Relaxed structures: Co7Ni2Cu

A uniaxial stress strained Co7Ni2Cu along [0001]. Positive strain is tensile. The atoms and the rest of the lattice relaxed, so that the only stress is the imposed one.

Co7Ni2Cu (P3m1), spin-polarized, relaxed in r2SCAN (VASP):
{"group": "P3m1", "cell": {"a": 2.473, "c": 20.288}, "sites": [["Co", "1b", "1/3", "2/3", 0.2522], ["Co", "1b", "1/3", "2/3", 0.6481], ["Co", "1b", "1/3", "2/3", 0.8487], ["Co", "1c", "2/3", "1/3", 0.1542], ["Co", "1c", "2/3", "1/3", 0.3518], ["Co", "1c", "2/3", "1/3", 0.5514], ["Co", "1c", "2/3", "1/3", 0.9447], ["Cu", "1b", "1/3", "2/3", 0.0495], ["Ni", "1b", "1/3", "2/3", 0.4511], ["Ni", "1c", "2/3", "1/3", 0.7483]]}

Co7Ni2Cu (P3m1), -1.2% uniaxial strain along [0001], spin-polarized, relaxed in r2SCAN (VASP):
{"group": "P3m1", "cell": {"a": 2.479, "c": 20.046}, "sites": [["Co", "1b", "1/3", "2/3", 0.252], ["Co", "1b", "1/3", "2/3", 0.6482], ["Co", "1b", "1/3", "2/3", 0.8488], ["Co", "1c", "2/3", "1/3", 0.1541], ["Co", "1c", "2/3", "1/3", 0.3516], ["Co", "1c", "2/3", "1/3", 0.5513], ["Co", "1c", "2/3", "1/3", 0.9451], ["Cu", "1b", "1/3", "2/3", 0.0496], ["Ni", "1b", "1/3", "2/3", 0.451], ["Ni", "1c", "2/3", "1/3", 0.7484]]}

Co7Ni2Cu (P3m1), -1.2% uniaxial strain along [0001], spin-polarized, relaxed in PBEsol (VASP):
{"group": "P3m1", "cell": {"a": 2.462, "c": 19.763}, "sites": [["Co", "1b", "1/3", "2/3", 0.2518], ["Co", "1b", "1/3", "2/3", 0.6482], ["Co", "1b", "1/3", "2/3", 0.8491], ["Co", "1c", "2/3", "1/3", 0.1544], ["Co", "1c", "2/3", "1/3", 0.3507], ["Co", "1c", "2/3", "1/3", 0.551], ["Co", "1c", "2/3", "1/3", 0.9455], ["Cu", "1b", "1/3", "2/3", 0.05], ["Ni", "1b", "1/3", "2/3", 0.4506], ["Ni", "1c", "2/3", "1/3", 0.7486]]}

Co7Ni2Cu (P3m1), -2.4% uniaxial strain along [0001], spin-polarized, relaxed in r2SCAN (VASP):
{"group": "P3m1", "cell": {"a": 2.486, "c": 19.803}, "sites": [["Co", "1b", "1/3", "2/3", 0.2519], ["Co", "1b", "1/3", "2/3", 0.6482], ["Co", "1b", "1/3", "2/3", 0.8489], ["Co", "1c", "2/3", "1/3", 0.154], ["Co", "1c", "2/3", "1/3", 0.3514], ["Co", "1c", "2/3", "1/3", 0.5513], ["Co", "1c", "2/3", "1/3", 0.9453], ["Cu", "1b", "1/3", "2/3", 0.0497], ["Ni", "1b", "1/3", "2/3", 0.4509], ["Ni", "1c", "2/3", "1/3", 0.7484]]}

Co7Ni2Cu (P3m1), -2.4% uniaxial strain along [0001], spin-polarized, relaxed in PBEsol (VASP):
{"group": "P3m1", "cell": {"a": 2.47, "c": 19.523}, "sites": [["Co", "1b", "1/3", "2/3", 0.2517], ["Co", "1b", "1/3", "2/3", 0.6483], ["Co", "1b", "1/3", "2/3", 0.8492], ["Co", "1c", "2/3", "1/3", 0.1542], ["Co", "1c", "2/3", "1/3", 0.3506], ["Co", "1c", "2/3", "1/3", 0.5509], ["Co", "1c", "2/3", "1/3", 0.9458], ["Cu", "1b", "1/3", "2/3", 0.0501], ["Ni", "1b", "1/3", "2/3", 0.4506], ["Ni", "1c", "2/3", "1/3", 0.7487]]}

Co7Ni2Cu (P3m1), -3.6% uniaxial strain along [0001], spin-polarized, relaxed in r2SCAN (VASP):
{"group": "P3m1", "cell": {"a": 2.494, "c": 19.559}, "sites": [["Co", "1b", "1/3", "2/3", 0.2518], ["Co", "1b", "1/3", "2/3", 0.6482], ["Co", "1b", "1/3", "2/3", 0.849], ["Co", "1c", "2/3", "1/3", 0.1539], ["Co", "1c", "2/3", "1/3", 0.3512], ["Co", "1c", "2/3", "1/3", 0.5511], ["Co", "1c", "2/3", "1/3", 0.9456], ["Cu", "1b", "1/3", "2/3", 0.0498], ["Ni", "1b", "1/3", "2/3", 0.4508], ["Ni", "1c", "2/3", "1/3", 0.7485]]}

Co7Ni2Cu (P3m1), -3.6% uniaxial strain along [0001], spin-polarized, relaxed in PBEsol (VASP):
{"group": "P3m1", "cell": {"a": 2.478, "c": 19.283}, "sites": [["Co", "1b", "1/3", "2/3", 0.2516], ["Co", "1b", "1/3", "2/3", 0.6484], ["Co", "1b", "1/3", "2/3", 0.8493], ["Co", "1c", "2/3", "1/3", 0.154], ["Co", "1c", "2/3", "1/3", 0.3506], ["Co", "1c", "2/3", "1/3", 0.5508], ["Co", "1c", "2/3", "1/3", 0.946], ["Cu", "1b", "1/3", "2/3", 0.0501], ["Ni", "1b", "1/3", "2/3", 0.4505], ["Ni", "1c", "2/3", "1/3", 0.7488]]}

Co7Ni2Cu (P3m1), -3.6% uniaxial strain along [0001], other dimensions held, spin-polarized, relaxed in r2SCAN (VASP):
{"group": "P3m1", "cell": {"a": 2.473, "c": 19.559}, "sites": [["Co", "1b", "1/3", "2/3", 0.2518], ["Co", "1b", "1/3", "2/3", 0.6483], ["Co", "1b", "1/3", "2/3", 0.849], ["Co", "1c", "2/3", "1/3", 0.1537], ["Co", "1c", "2/3", "1/3", 0.3513], ["Co", "1c", "2/3", "1/3", 0.5511], ["Co", "1c", "2/3", "1/3", 0.9456], ["Cu", "1b", "1/3", "2/3", 0.0498], ["Ni", "1b", "1/3", "2/3", 0.4508], ["Ni", "1c", "2/3", "1/3", 0.7486]]}

Co7Ni2Cu (P3m1), -3.6% uniaxial strain along [0001], other dimensions held, spin-polarized, relaxed in PBEsol (VASP):
{"group": "P3m1", "cell": {"a": 2.455, "c": 19.283}, "sites": [["Co", "1b", "1/3", "2/3", 0.2515], ["Co", "1b", "1/3", "2/3", 0.6484], ["Co", "1b", "1/3", "2/3", 0.8493], ["Co", "1c", "2/3", "1/3", 0.1538], ["Co", "1c", "2/3", "1/3", 0.3505], ["Co", "1c", "2/3", "1/3", 0.5508], ["Co", "1c", "2/3", "1/3", 0.9462], ["Cu", "1b", "1/3", "2/3", 0.0501], ["Ni", "1b", "1/3", "2/3", 0.4505], ["Ni", "1c", "2/3", "1/3", 0.7489]]}
